Crystal record: Pd4Cu3Ag2 (Immm)

This crystal was modelled from Pd4Ag5 (I4/mmm) by replacing 60% of the Ag by Cd in an ordered pattern, then replacing Cd by Cu.

How was it computed?
The geometry is from r2SCAN (VASP, 500 eV cutoff) under symmetry constraints. Values from PBEsol (VASP) and the machine-learned potential PET-MAD-S 1.6 follow a separate relaxation.

Computing times, on virtual CPUs of a shared AMD EPYC server
Method | k-points | One run
r2SCAN (VASP) | 9×9×9 | 9 min on 16 CPUs
PBEsol (VASP) | 9×9×9 | 2.7 min on 8 CPUs
PET-MAD-S 1.6 | n/a | under 1 s on 1 CPU
One run is the wall time to compute the 9-atom cell from scratch, at fixed geometry with those k-points, plus any analysis of its bands, orbitals and charges, which differs between methods.

The density of states is a broadened average over interpolated bands, and can be 20% or more from the value at the Fermi level itself.

Where are the atoms?
{"space_group": "Immm (No. 71)", "abc_angstrom": [3.677, 8.391, 8.41], "angles": [90, 90, 90], "sites": [["Pd", "8l", 0, 0.3335, 0.3392], ["Cu", "2a", 0, 0, 0], ["Cu", "4g", 0, 0.3226, 0], ["Ag", "4i", 0, 0, 0.3386]]}

What does the calculation predict?
Property | r2SCAN | PBEsol | PET-MAD-S 1.6
Formation energy (eV/atom) | −0.049 | −0.037 | −0.041
Volume per atom (Å³) | 14.42 | 14.03 | 14.42
Bulk modulus (GPa) | n/a | n/a | 134
Density of states at E_F (states/eV per atom) | 0.43 | 0.51 | n/a

It has no band gap in r2SCAN, and the states at the Fermi level are mainly Pd d.

What is known of its stability?
At 0 K, PET-MAD-S 1.6 finds no imaginary vibration in a supercell of 72 atoms.